Relaxed structures: InAl4As2Sb3

One point defect at a time was put into InAl4As2Sb3: Al vacancy (site 4 of 4); In-on-As antisite (site 2 of 2); Sb-on-As antisite (site 2 of 2). The perfect cell has 30 atoms. Its lattice was held, and the atoms relaxed.

InAl4As2Sb3 (Cm), relaxed in PBEsol (our DFT code):
{"group": "Cm", "cell": {"a": 14.08, "b": 4.271, "c": 10.45, "beta": 119.51}, "sites": [["Al", "2a", 0.2003, 0, 0.8214], ["Al", "2a", 0.298, 0.5, 0.1852], ["Al", "2a", 0.4157, 0, 0.6182], ["Al", "2a", 0.4829, 0.5, 0.9747], ["As", "2a", 0.0041, 0, 0.7516], ["As", "2a", 0.2964, 0.5, 0.9477], ["In", "2a", 0.1044, 0.5, 0.3992], ["Sb", "2a", 0.0913, 0.5, 0.1242], ["Sb", "2a", 0.2157, 0, 0.5788], ["Sb", "2a", 0.3911, 0, 0.3488]]}

A neutral Al vacancy (site 4 of 4) in InAl4As2Sb3 (Cm), 30-atom cell, relaxed in PBEsol (our DFT code):
29
Lattice="7.0399 -6.4059 -0.0106 7.0399 6.4059 -0.0106 -5.1337 0 9.1015" pbc="T T T"
Al 7.161 -2.163 0.274
Al 0.082 0 0.251
Al 7.161 2.163 0.274
As 9.652 -2.155 0.487
As 2.627 0 0.497
As 9.652 2.155 0.487
Al 3.434 -2.115 1.658
Al 10.182 0 1.68
Al 3.434 2.115 1.658
As 5.841 -2.094 2.348
As 12.648 0 2.269
As 5.841 2.094 2.348
Al 6.263 -4.278 3.429
Al 6.263 4.278 3.429
Sb 8.149 0 3.747
Sb 1.871 -2.133 3.827
Sb 1.871 2.133 3.827
In 2.426 -4.422 5.388
In 2.426 4.422 5.388
In 2.68 0 5.463
Sb 5.49 0 5.716
Sb 5.198 -4.282 5.901
Sb 5.198 4.282 5.901
Al 5.683 -2.077 7.383
Al -1.299 0 7.418
Al 5.683 2.077 7.383
Sb 1.256 -4.265 7.937
Sb 1.256 4.265 7.937
Sb 1.349 0 7.957

A neutral In-on-As antisite (site 2 of 2) in InAl4As2Sb3 (Cm), 30-atom cell, relaxed in PBEsol (our DFT code):
30
Lattice="7.0399 -6.4059 -0.0106 7.0399 6.4059 -0.0106 -5.1337 0 9.1015" pbc="T T T"
Al 7.123 -2.117 0.187
Al 0.083 -0.019 0.198
Al 7.376 2.135 0.226
As 9.793 2.135 0.411
As 9.581 -2.118 0.461
As 2.542 -0.017 0.472
Al 3.295 -2.12 1.619
Al 10.335 -0.015 1.608
Al 3.125 2.135 1.671
As 5.694 -6.3 2.212
As 5.694 -2.241 2.212
In 5.666 2.135 2.276
Al 6.281 -0.191 3.403
Al 6.281 4.462 3.403
Al 6.228 -4.271 3.509
Sb 1.838 -2.079 3.831
Sb 8.878 -0.056 3.82
Sb 1.77 2.135 3.932
In 2.431 -4.271 5.391
In 2.538 0.005 5.526
In 2.538 4.266 5.526
Sb 5.154 -4.271 5.92
Sb 5.295 -0.025 5.898
Sb 5.295 4.295 5.898
Al 5.803 2.135 7.334
Al 5.667 -2.168 7.425
Al -1.373 0.032 7.436
Sb 1.323 -4.271 7.922
Sb 1.225 0.057 8.005
Sb 1.226 4.213 8.005

A neutral In-on-As antisite (site 2 of 2) in InAl4As2Sb3 (Cm), 30-atom cell, relaxed in r2SCAN (VASP):
30
Lattice="7.0628 -6.4195 -0.0076 7.0628 6.4195 -0.0076 -5.1464 0 9.1413" pbc="T T T"
Al 7.148 -2.127 0.196
Al 0.085 -0.013 0.203
Al 7.409 2.14 0.22
As 9.822 2.14 0.42
As 9.61 -2.122 0.462
As 2.547 -0.018 0.469
Al 3.31 -2.122 1.629
Al 10.372 -0.018 1.621
Al 3.132 2.14 1.687
As 5.713 -6.319 2.224
As 5.713 -2.24 2.224
In 5.679 2.14 2.282
Al 6.316 -0.197 3.424
Al 6.316 4.476 3.424
Al 6.239 -4.28 3.52
Sb 8.916 -0.054 3.843
Sb 1.853 -2.086 3.851
Sb 1.76 2.14 3.941
In 2.449 -4.28 5.426
In 2.542 0.012 5.545
In 2.542 4.267 5.545
Sb 5.306 -0.021 5.929
Sb 5.306 4.3 5.929
Sb 5.179 -4.28 5.951
Al 5.822 2.14 7.38
Al 5.691 -2.171 7.465
Al -1.371 0.031 7.473
Sb 1.325 -4.28 7.96
Sb 1.237 0.051 8.045
Sb 1.237 4.229 8.045

A neutral Sb-on-As antisite (site 2 of 2) in InAl4As2Sb3 (Cm), 30-atom cell, relaxed in PBEsol (our DFT code):
30
Lattice="7.0399 -6.4059 -0.0106 7.0399 6.4059 -0.0106 -5.1337 0 9.1015" pbc="T T T"
Al 7.237 2.135 0.107
Al 7.132 -2.112 0.204
Al 0.092 -0.023 0.215
As 9.689 2.135 0.435
As 9.6 -2.118 0.459
As 2.56 -0.017 0.469
Al 3.299 -2.136 1.613
Al 10.339 0 1.602
Al 3.158 2.135 1.602
As 5.699 -2.171 2.239
As 12.739 0.035 2.228
Sb 5.707 2.135 2.268
Al 6.247 -4.271 3.471
Al 6.296 -0.133 3.535
Al 6.296 4.403 3.535
Sb 1.864 -2.122 3.828
Sb 8.904 -0.013 3.817
Sb 1.805 2.135 3.859
In 2.464 -4.271 5.45
In 2.521 -0.004 5.451
In 2.521 4.274 5.451
Sb 5.199 -4.271 5.91
Sb 5.249 -0.019 5.96
Sb 5.249 4.289 5.96
Al 5.684 -2.162 7.42
Al -1.356 0.027 7.431
Al 5.757 2.135 7.394
Sb 1.251 0.003 7.924
Sb 1.251 4.268 7.924
Sb 1.292 -4.271 7.965

A neutral Sb-on-As antisite (site 2 of 2) in InAl4As2Sb3 (Cm), 30-atom cell, relaxed in r2SCAN (VASP):
30
Lattice="7.0628 -6.4195 -0.0076 7.0628 6.4195 -0.0076 -5.1464 0 9.1413" pbc="T T T"
Al 7.262 2.14 0.11
Al 7.155 -2.12 0.209
Al 0.092 -0.02 0.217
As 9.72 2.14 0.439
As 9.632 -2.123 0.461
As 2.569 -0.017 0.468
Al 3.309 -2.14 1.625
Al 10.371 0 1.617
Al 3.166 2.14 1.611
As 12.78 0.035 2.243
As 5.717 -2.175 2.25
Sb 5.724 2.14 2.278
Al 6.266 -4.28 3.488
Al 6.319 -0.135 3.553
Al 6.319 4.414 3.553
Sb 1.871 -2.126 3.847
Sb 8.934 -0.014 3.84
Sb 1.809 2.14 3.875
In 2.479 -4.28 5.477
In 2.531 -0.003 5.477
In 2.531 4.282 5.477
Sb 5.222 -4.28 5.944
Sb 5.268 -0.019 5.989
Sb 5.268 4.299 5.989
Al 5.777 2.14 7.434
Al 5.709 -2.164 7.46
Al -1.354 0.024 7.468
Sb 1.298 -4.28 8
Sb 1.262 0.001 7.963
Sb 1.262 4.279 7.963
